Orthorhombic La4CoPdN4 from first principles

La4CoPdN4 was derived from La2NiN2 (I4/mmm) by replacing 50% of the Ni by Pd in an ordered pattern, then replacing Ni by Co.

Method
The geometry is from r2SCAN (VASP, 520 eV cutoff) under symmetry constraints. Single-point runs followed with PBEsol+SOC (VASP). Values from PBEsol (Quantum ESPRESSO) and the machine-learned potential SevenNet-0 follow a separate relaxation.

Computing times, on virtual CPUs of a shared Intel Xeon server
Method | k-points | One run
r2SCAN (VASP) | 6×6×6 | not given
PBEsol (Quantum ESPRESSO) | 6×6×6 | 4.4 min on 16 CPUs
PBEsol+SOC (VASP) | 6×6×6 | not given
HSE03 (VASP) | 3×3×3 | not given
HSE06 (VASP) | 3×3×3 | not given
SevenNet-0 | n/a | under 1 s on 1 CPU
PBEsol+DMFT (w2dynamics) | 6×8×8 | not given
One run is the wall time to compute the 10-atom cell from scratch, at fixed geometry with those k-points, plus any analysis of its bands, orbitals and charges, which differs between methods. DMFT's k-points and times are for primitive cells, which can have fewer atoms, and one run covers its bands and all the iterations of its loop.

r2SCAN tends to overstate a metal's moments. The density of states is a broadened average over interpolated bands, and can be 20% or more from the value at the Fermi level itself. The spins were started parallel, and another order may lie lower.

Properties
Property | r2SCAN | PBEsol | PBEsol+SOC | SevenNet-0
Formation energy (eV/atom) | −1.316 | −1.181 | n/a | −1.047
Spin moment per atom (μB) | 0.17 | 0.15 | 0.15 | n/a
Volume per atom (Å³) | 17.59 | 17.04 | n/a | 17.85
Bulk modulus (GPa) | n/a | n/a | n/a | 102
Density of states at E_F (states/eV per atom) | 0.24 | 0.42 | 0.43 | n/a

It has no band gap in r2SCAN. r2SCAN-L in the program VASP has no result, as it failed a test of convergence. Dynamical mean-field theory (PBEsol+DMFT in w2dynamics; U = 8.1 eV and J = 0.88 eV on Co d; a static U of 6 eV on N p; no 4f states) describes the paramagnet at 600 K. Such results depend on U and J, and some true Mott insulators stay metals. The paramagnet is a metal whose quasiparticles are damped, so its mass enhancement is rough. It has a mass enhancement of 4.8 and unscreened d moments of up to 1.9 μB.

Stability
At 0 K, SevenNet-0 finds no imaginary vibration in a supercell of 80 atoms.

Structure
The crystal is orthorhombic (Cmmm). Its primitive cell in POSCAR format:
La4CoPdN4
1.0
-2.0809 4.8886 0
0 0 -5.3075
-4.6991 -4.8874 0
N Pd Co La
4 1 1 4
Direct
0.8333 0 0.6666
0.3528 0.5 0.7055
0.6472 0.5 0.2945
0.1667 0 0.3334
0 0 0
0.5 0.5 0
0.6472 0 0.2943
0.1474 0.5 0.2947
0.8526 0.5 0.7053
0.3528 0 0.7057